Relaxed structures: LiGaS2

In LiGaS2, one Li atom in 7 was replaced by Hg or Pb. All runs used one cell of 28 atoms, in which the atoms and the lattice relaxed.

Hg substituting for Li in LiGaS2 (R3m), 1 in 7, relaxed in PBE (GPAW):
{"group": "R3", "cell": {"a": 10.382, "c": 19.452}, "sites": [["Ga", "3a", 0, 0, 0.5813], ["Ga", "9b", 0.0472, 0.2394, 0.2486], ["Ga", "9b", 0.1393, 0.7153, 0.5773], ["Hg", "3a", 0, 0, 0.0541], ["Li", "9b", 0.0401, 0.2317, 0.7316], ["Li", "9b", 0.1493, 0.7121, 0.0642], ["S", "3a", 0, 0, 0.2001], ["S", "3a", 0, 0, 0.6947], ["S", "9b", 0.0464, 0.2388, 0.362], ["S", "9b", 0.0477, 0.2376, 0.8658], ["S", "9b", 0.1276, 0.7179, 0.693], ["S", "9b", 0.1469, 0.7179, 0.1975]]}

Pb substituting for Li in LiGaS2 (R3m), 1 in 7, relaxed in PBE (GPAW):
{"group": "R3", "cell": {"a": 10.338, "c": 20.374}, "sites": [["Ga", "3a", 0, 0, 0.4202], ["Ga", "9b", 0.0483, 0.8066, 0.0948], ["Ga", "9b", 0.1378, 0.4226, 0.4098], ["Li", "9b", 0.0433, 0.8139, 0.6045], ["Li", "9b", 0.1523, 0.4334, 0.9383], ["Pb", "3a", 0, 0, 0.9301], ["S", "3a", 0, 0, 0.3115], ["S", "3a", 0, 0, 0.7786], ["S", "9b", 0.0469, 0.7914, 0.985], ["S", "9b", 0.0564, 0.816, 0.4683], ["S", "9b", 0.1324, 0.4201, 0.3009], ["S", "9b", 0.1398, 0.4237, 0.8016]]}
